Computed properties of CsNa2Au3Sb2 (R-3m)

CsNa2Au3Sb2 was modelled from CsK2Au3Sb2 (R-3m) by replacing K by Na.

HSE06: hybrid DFT (VASP), gave the structure
r2SCAN: meta-GGA DFT (VASP), relaxed for itself
PET-OMat-S: machine-learned potential, relaxed for itself
OFR2: meta-GGA DFT (VASP), at the HSE06 geometry

Computing times, on virtual CPUs of a shared Intel Xeon server
Method | k-points | One run
HSE06 (VASP) | 2×2×2 | 7.1 min on 1 CPU
r2SCAN (VASP) | 5×5×5 | 3.8 min on 1 CPU
OFR2 (VASP) | 5×5×5 | 3.7 min on 1 CPU
HSE12 (VASP) | 3×3×3 | 5.5 min on 6 CPUs
PET-OMat-S | n/a | under 1 s on 1 CPU
One run is the wall time to compute the 8-atom cell from scratch, at fixed geometry with those k-points, plus any analysis of its bands, orbitals and charges, which differs between methods. Semilocal runs correct the energies, forces and stresses of HSE06 (VASP) for a coarse k-mesh, and a single run's time leaves them out.

Spin-orbit coupling is left out of the properties listed below, though the crystal holds Sb. Optical values are for the mean permittivity over polarisations, from direct transitions, broadened by 0.1 eV or more, and lack excitons, local fields and phonons. They have a k-mesh of their own (8×8×8), which can leave them a few per cent off. For HSE06 they come from its own bands, often on a coarser mesh. The onset of absorption is not the band gap. In tests on known crystals, it was typically 23% too low in PBEsol and 8% too low in r2SCAN, but 9% too high with the hybrid HSE06. In tests on known crystals, the index and extinction at 193 nm were typically 0.1 off, and at times 0.6. A method whose gap is too narrow can find absorption in a crystal that is really transparent at that wavelength. OFR2 is an orbital-free form of r2SCAN, made for metals, which takes the density's Laplacian in place of the kinetic energy density. OFR2 typically makes a semiconductor's gap 1.0 eV too narrow. The HSE06 k-mesh is coarse, which can put its gap about 0.1 eV off.

The crystal is trigonal (R-3m). Its primitive cell in POSCAR format:
CsNa2Au3Sb2
1.0
3.0382 5.2623 0
-3.0382 5.2623 0
0 -3.5082 7.2826
Na Sb Cs Au
2 2 1 3
Direct
0.4227 0.4227 0.2681
0.5773 0.5773 0.7319
0.2594 0.2594 0.7783
0.7406 0.7406 0.2217
0 0 0
0 0 0.5
0.5 0 0.5
0 0.5 0.5

At 0 K, PBEsol in the program VASP finds no imaginary vibration at the zone centre.

Property | HSE06 | r2SCAN | PET-OMat-S | OFR2
Band gap (eV) | 0.90 | 0.55 | n/a | 0.54
Formation energy (eV/atom) | −0.454 | −0.489 | −0.421 | n/a
Volume per atom (Å³) | 29.11 | 28.68 | 29.50 | n/a
Onset of strong absorption (10 per μm), in eV | 1.61 | 1.25 | n/a | 1.19
Reflectance at 589 nm (%) | 41.2 | 47.0 | n/a | 48.6
Refractive index at 589 nm | 4.00 | 3.76 | n/a | 3.64
Extinction coefficient at 193 nm | 1.33 | 1.25 | n/a | 1.33

In HSE06 the gap is indirect; the valence edge is mainly Au d, Sb p and Au s. Local-orbital PBEsol+D3 in the program SIESTA disagrees on the band gap, giving 0.00 eV. PBEsol in the program VASP disagrees on the band gap, giving 0.08 eV.